Relaxed structures: Ba2Cd2Sb3

In Ba2Cd2Sb3, one Cd atom in 8 (site 1 of 2) was replaced by Zn or In. All runs used one cell of 28 atoms, in which the atoms and the lattice relaxed.

Zn substituting for Cd (site 1 of 2) in Ba2Cd2Sb3 (C2/m), 1 in 8, relaxed in r2SCAN:
28
Lattice="-9.1152 -2.4252 -0.0199 0.0002 -9.7015 0.0002 1.0494 -2.4256 10.8286" pbc="T T T"
Sb -2.314 -9.701 0.497
Sb -2.392 -4.852 0.451
Zn -8.702 -12.124 1.643
Cd -8.687 -7.28 1.633
Ba -5.582 -9.694 1.749
Ba -5.605 -4.857 1.749
Cd -2.292 -2.435 2.049
Cd -2.282 -7.266 2.051
Sb -8.725 -9.791 3.181
Sb -8.738 -4.762 3.175
Sb -4.475 -7.27 4.065
Sb -4.483 -2.431 4.057
Ba -1.731 -9.701 4.797
Ba -1.688 -4.852 4.8
Ba -6.341 -9.703 6
Ba -6.365 -4.848 5.971
Sb -3.588 -12.14 6.762
Sb -3.584 -7.264 6.773
Sb 0.674 -9.703 7.544
Sb 0.665 -4.849 7.551
Cd -5.798 -12.154 8.781
Cd -5.8 -7.248 8.78
Ba -2.448 -9.716 9.063
Ba -2.487 -4.837 9.085
Cd 0.633 -7.277 9.165
Cd 0.638 -2.424 9.171
Sb -5.672 -9.703 10.34
Sb -5.75 -4.849 10.444

Zn substituting for Cd (site 1 of 2) in Ba2Cd2Sb3 (C2/m), 1 in 8, relaxed in PBEsol (doubtful: it relaxed to a cell whose proportions differ from the given one's by over 8%):
28
Lattice="-8.9344 -2.3972 0.0186 0.0006 -9.5908 0.0003 0.9834 -2.3981 10.6352" pbc="T T T"
Sb -2.275 -9.589 0.506
Sb -2.363 -4.797 0.452
Zn -8.538 -11.985 1.651
Ba -5.483 -9.581 1.735
Cd -8.515 -7.198 1.651
Ba -5.511 -4.803 1.737
Cd -2.296 -7.179 2.038
Cd -2.311 -2.412 2.036
Sb -8.563 -9.677 3.184
Sb -8.581 -4.71 3.176
Sb -4.457 -7.186 4.011
Sb -4.474 -2.402 4.001
Ba -1.733 -9.59 4.683
Ba -1.681 -4.796 4.688
Ba -6.251 -4.796 5.93
Ba -6.227 -9.59 5.958
Sb -3.491 -12.003 6.659
Sb -3.482 -7.18 6.674
Sb 0.628 -9.591 7.384
Sb 0.62 -4.796 7.398
Cd -5.669 -12.017 8.638
Cd -5.669 -7.164 8.64
Ba -2.429 -9.608 8.921
Ba -2.467 -4.779 8.944
Cd 0.579 -7.196 9
Cd 0.581 -2.395 8.997
Sb -5.587 -9.592 10.181
Sb -5.661 -4.793 10.283

In substituting for Cd (site 1 of 2) in Ba2Cd2Sb3 (C2/m), 1 in 8, relaxed in r2SCAN:
28
Lattice="-9.0827 -2.4509 0.0142 -0.0001 -9.803 -0.0008 1.0056 -2.4498 10.9058" pbc="T T T"
Sb -2.295 -9.802 0.48
Sb -2.365 -4.902 0.46
In -8.685 -12.254 1.712
Cd -8.682 -7.353 1.662
Ba -5.543 -9.787 1.8
Ba -5.559 -4.917 1.801
Cd -2.31 -7.321 2.06
Cd -2.319 -2.481 2.059
Sb -8.704 -9.793 3.312
Sb -8.716 -4.913 3.314
Sb -4.465 -7.354 4.099
Sb -4.476 -2.449 4.088
Ba -1.776 -9.803 4.876
Ba -1.777 -4.901 4.863
Ba -6.314 -9.805 6.074
Ba -6.32 -4.898 6.067
Sb -3.617 -12.261 6.852
Sb -3.613 -7.342 6.857
Sb 0.643 -9.787 7.579
Sb 0.639 -4.915 7.578
Cd -5.8 -12.24 8.873
Cd -5.805 -7.364 8.873
Ba -2.492 -9.802 9.129
Ba -2.488 -4.902 9.134
Cd 0.562 -2.448 9.118
Cd 0.596 -7.354 9.212
Sb -5.689 -9.802 10.464
Sb -5.713 -4.9 10.47

In substituting for Cd (site 1 of 2) in Ba2Cd2Sb3 (C2/m), 1 in 8, relaxed in PBEsol (doubtful: it relaxed to a cell whose proportions differ from the given one's by over 8%):
28
Lattice="-8.9053 -2.4277 0.0501 -0.0002 -9.7099 -0.0011 0.9424 -2.4262 10.6736" pbc="T T T"
Sb -2.278 -9.709 0.485
Sb -2.342 -4.855 0.465
In -8.501 -12.137 1.734
Cd -8.512 -7.283 1.668
Ba -5.46 -9.695 1.775
Ba -5.473 -4.869 1.778
Cd -2.318 -7.257 2.037
Cd -2.327 -2.452 2.035
Sb -8.55 -9.685 3.309
Sb -8.562 -4.881 3.311
Sb -4.462 -7.286 4.032
Sb -4.477 -2.426 4.02
Ba -1.779 -9.709 4.737
Ba -1.785 -4.854 4.726
Ba -6.199 -9.71 6.015
Ba -6.206 -4.854 6.008
Sb -3.51 -12.143 6.716
Sb -3.502 -7.273 6.724
Sb 0.602 -9.694 7.395
Sb 0.599 -4.868 7.395
Cd -5.673 -12.124 8.696
Cd -5.675 -7.294 8.696
Cd 0.511 -2.424 8.925
Ba -2.466 -9.71 8.951
Cd 0.54 -7.284 9.009
Ba -2.461 -4.853 8.956
Sb -5.601 -9.709 10.259
Sb -5.618 -4.854 10.258
